Relaxed structures: HfTiTa2Ge2

In HfTiTa2Ge2, a fraction x of the Ti atoms was replaced by V. Every composition used one cell of 12 atoms with 2 of these sites, and the atoms and the lattice relaxed.

HfTiTa2Ge2 (I4mm), relaxed in PBEsol (our DFT code):
{"group": "I4mm", "cell": {"a": 3.8, "c": 14.403}, "sites": [["Ge", "2a", 0, 0, 0.1851], ["Ge", "2a", 0, 0, 0.4629], ["Hf", "2a", 0, 0, 0], ["Ta", "4b", 0, 0.5, 0.3226], ["Ti", "2a", 0, 0, 0.6496]]}

HfTiTa2Ge2 (I4mm), relaxed in BEEF-vdW (VASP):
{"group": "I4mm", "cell": {"a": 3.851, "c": 14.542}, "sites": [["Ge", "2a", 0, 0, 0.1849], ["Ge", "2a", 0, 0, 0.4631], ["Hf", "2a", 0, 0, 0.9995], ["Ta", "4b", 0, 0.5, 0.3226], ["Ti", "2a", 0, 0, 0.6501]]}

HfTiTa2Ge2 (I4mm), relaxed in HSE06 (our DFT code):
{"group": "I4mm", "cell": {"a": 3.823, "c": 14.494}, "sites": [["Ge", "2a", 0, 0, 0.1859], ["Ge", "2a", 0, 0, 0.4619], ["Hf", "2a", 0, 0, 0.0011], ["Ta", "4b", 0, 0.5, 0.3223], ["Ti", "2a", 0, 0, 0.6493]]}

Hf2TiVTa4Ge4 (Amm2), relaxed in PBEsol (our DFT code):
{"group": "Amm2", "cell": {"a": 5.362, "b": 5.362, "c": 14.308}, "sites": [["Ge", "2a", 0, 0, 0.5352], ["Ge", "2a", 0, 0, 0.8156], ["Ge", "2b", 0.5, 0, 0.0374], ["Ge", "2b", 0.5, 0, 0.3154], ["Hf", "2a", 0, 0, 0.0004], ["Hf", "2b", 0.5, 0, 0.5001], ["Ta", "8f", 0.25, 0.2498, 0.6779], ["Ti", "2b", 0.5, 0, 0.8502], ["V", "2a", 0, 0, 0.3484]]}

Hf2TiVTa4Ge4 (Amm2), relaxed in BEEF-vdW (VASP):
{"group": "Amm2", "cell": {"a": 5.434, "b": 5.434, "c": 14.445}, "sites": [["Ge", "2a", 0, 0, 0.5351], ["Ge", "2a", 0, 0, 0.8159], ["Ge", "2b", 0.5, 0, 0.0372], ["Ge", "2b", 0.5, 0, 0.3157], ["Hf", "2a", 0, 0, 0.0009], ["Hf", "2b", 0.5, 0, 0.5007], ["Ta", "8f", 0.25, 0.2498, 0.6779], ["Ti", "2b", 0.5, 0, 0.8496], ["V", "2a", 0, 0, 0.3477]]}

Hf2TiVTa4Ge4 (Amm2), relaxed in HSE06 (our DFT code):
{"group": "Amm2", "cell": {"a": 5.395, "b": 5.396, "c": 14.376}, "sites": [["Ge", "2a", 0, 0, 0.1847], ["Ge", "2a", 0, 0, 0.4632], ["Ge", "2b", 0.5, 0, 0.6849], ["Ge", "2b", 0.5, 0, 0.9618], ["Hf", "2a", 0, 0, 0.0008], ["Hf", "2b", 0.5, 0, 0.5014], ["Ta", "8f", 0.2502, 0.2499, 0.3219], ["Ti", "2b", 0.5, 0, 0.1501], ["V", "2a", 0, 0, 0.6512]]}

HfVTa2Ge2 (I4mm), relaxed in r2SCAN (our DFT code):
{"group": "I4mm", "cell": {"a": 3.813, "c": 14.25}, "sites": [["Ge", "2a", 0, 0, 0.1832], ["Ge", "2a", 0, 0, 0.4645], ["Hf", "2a", 0, 0, 0.9991], ["Ta", "4b", 0, 0.5, 0.3215], ["V", "2a", 0, 0, 0.6529]]}

HfVTa2Ge2 (I4mm), relaxed in PBEsol (our DFT code):
{"group": "I4mm", "cell": {"a": 3.787, "c": 14.182}, "sites": [["Ge", "2a", 0, 0, 0.1835], ["Ge", "2a", 0, 0, 0.4647], ["Hf", "2a", 0, 0, 0.9989], ["Ta", "4b", 0, 0.5, 0.3216], ["V", "2a", 0, 0, 0.6524]]}

HfVTa2Ge2 (I4mm), relaxed in BEEF-vdW (VASP):
{"group": "I4mm", "cell": {"a": 3.839, "c": 14.32}, "sites": [["Ge", "2a", 0, 0, 0.1833], ["Ge", "2a", 0, 0, 0.4648], ["Hf", "2a", 0, 0, 0.9983], ["Ta", "4b", 0, 0.5, 0.3217], ["V", "2a", 0, 0, 0.6529]]}

HfVTa2Ge2 (I4mm), relaxed in HSE06 (our DFT code):
{"group": "I4mm", "cell": {"a": 3.811, "c": 14.232}, "sites": [["Ge", "2a", 0, 0, 0.1834], ["Ge", "2a", 0, 0, 0.4636], ["Hf", "2a", 0, 0, 0.0004], ["Ta", "4b", 0, 0.5, 0.3215], ["V", "2a", 0, 0, 0.6525]]}
